Relaxed structures: Al2PAs

One point defect at a time was put into Al2PAs: Al vacancy; P-on-Al antisite; Al-on-P antisite. The perfect cell has 52 atoms. Its lattice was held, and the atoms relaxed.

A neutral Al vacancy in Al2PAs (R-3m), 52-atom cell, relaxed in PBE:
{"group": "R3", "cell": {"a": 13.112, "c": 18.27}, "sites": [["Al", "3a", 0, 0, 0.3979], ["Al", "9b", 0.0229, 0.4344, 0.0647], ["Al", "9b", 0.0325, 0.4412, 0.576], ["Al", "9b", 0.051, 0.8714, 0.2423], ["Al", "9b", 0.0512, 0.8716, 0.7328], ["Al", "9b", 0.1032, 0.7428, 0.0645], ["Al", "9b", 0.1066, 0.7417, 0.5764], ["Al", "9b", 0.1766, 0.051, 0.0622], ["Al", "9b", 0.1798, 0.051, 0.5761], ["As", "3a", 0, 0, 0.1558], ["As", "9b", 0.0269, 0.4306, 0.8227], ["As", "9b", 0.0485, 0.8675, 0.4869], ["As", "9b", 0.1059, 0.7436, 0.8205], ["As", "9b", 0.1809, 0.0535, 0.818], ["P", "3a", 0, 0, 0.6518], ["P", "9b", 0.0271, 0.4393, 0.3203], ["P", "9b", 0.0559, 0.8671, 0.9919], ["P", "9b", 0.1023, 0.7428, 0.3189], ["P", "9b", 0.1782, 0.0474, 0.3212]]}

A neutral P-on-Al antisite in Al2PAs (R-3m), 52-atom cell, relaxed in PBE:
{"group": "R3", "cell": {"a": 13.112, "c": 18.27}, "sites": [["Al", "3a", 0, 0, 0.4008], ["Al", "9b", 0.0263, 0.4369, 0.576], ["Al", "9b", 0.0321, 0.4371, 0.0616], ["Al", "9b", 0.0512, 0.8702, 0.732], ["Al", "9b", 0.0535, 0.8729, 0.2416], ["Al", "9b", 0.1021, 0.7428, 0.5769], ["Al", "9b", 0.1031, 0.7452, 0.0658], ["Al", "9b", 0.1767, 0.0513, 0.0634], ["Al", "9b", 0.1791, 0.0514, 0.5766], ["As", "3a", 0, 0, 0.1546], ["As", "9b", 0.024, 0.4312, 0.8213], ["As", "9b", 0.0529, 0.8703, 0.4861], ["As", "9b", 0.1034, 0.7426, 0.821], ["As", "9b", 0.1764, 0.0524, 0.8245], ["P", "3a", 0, 0, 0.6548], ["P", "3a", 0, 0, 0.8928], ["P", "9b", 0.0277, 0.4376, 0.3225], ["P", "9b", 0.0541, 0.8701, 0.9894], ["P", "9b", 0.1038, 0.7445, 0.321], ["P", "9b", 0.1777, 0.0515, 0.3193]]}

A neutral Al-on-P antisite in Al2PAs (R-3m), 52-atom cell, relaxed in PBE:
{"group": "R-3", "cell": {"a": 13.112, "c": 18.27}, "sites": [["Al", "3a", 0, 0, 0], ["Al", "6c", 0, 0, 0.2536], ["Al", "18f", 0.0255, 0.4385, 0.9205], ["Al", "18f", 0.0258, 0.4362, 0.4128], ["Al", "18f", 0.0534, 0.8768, 0.59], ["Al", "18f", 0.0579, 0.8569, 0.085], ["As", "3b", 0, 0, 0.5], ["As", "18f", 0.0338, 0.435, 0.1641], ["As", "18f", 0.0498, 0.8741, 0.8391], ["P", "18f", 0.0247, 0.4361, 0.6656], ["P", "18f", 0.0515, 0.8718, 0.3311]]}
